SnGeSi14 (Cm)

SnGeSi14 was derived from GeSi7 (Pm; itself made from Si by substitution) by replacing 50% of the Ge by Sn in an ordered pattern.

The geometry is from PBEsol (VASP, 500 eV cutoff) under symmetry constraints. Single-point runs followed with TPSS (VASP). Values from the machine-learned potential PET-OMat-S follow a separate relaxation.

Computing times, on virtual CPUs of a shared server
Method | k-points | One run
PBEsol (VASP) | 5×5×5 | 5 min on 2 CPUs
TPSS (VASP) | 5×5×5 | 4.4 min on 4 CPUs
PET-OMat-S | n/a | under 1 s on 1 CPU
One run is the wall time to compute the 16-atom cell from scratch, at fixed geometry with those k-points, plus any analysis of its bands, orbitals and charges, which differs between methods.

The crystal is monoclinic (Cm). Its primitive cell in extended XYZ format, in Å:
16
Lattice="-3.8813 -6.4166 -0.0007 -3.8813 6.4166 0.0007 3.8813 -0.0013 -6.7272" pbc="T T T"
Si -5.811 0.398 -2.237
Si -1.952 0.398 -2.237
Si -3.881 -2.856 -1.141
Si -3.881 3.648 -1.149
Si -1.929 -3.638 -2.238
Si -1.953 2.778 -2.238
Si -3.881 -0.488 -1.248
Si 0 -0.393 -1.156
Si -1.936 -2.803 -4.46
Si -1.945 3.614 -4.459
Si 0 2.97 -5.618
Si 0 -3.578 -5.602
Si -2.008 -0.447 -4.403
Si 2.008 -0.447 -4.403
Sn 0 0.428 -5.628
Ge -3.881 0.404 -5.599

At 0 K, PET-OMat-S finds no imaginary vibration at the zone centre. In PBEsol it is unstable against its elements.

Property | PBEsol | PET-OMat-S | TPSS
Band gap (eV) | 0.03 | n/a | 0.17
Formation energy (eV/atom) | 0.049 | 0.051 | n/a
Volume per atom (Å³) | 20.94 | 21.42 | n/a
Bulk modulus (GPa) | n/a | 79 | n/a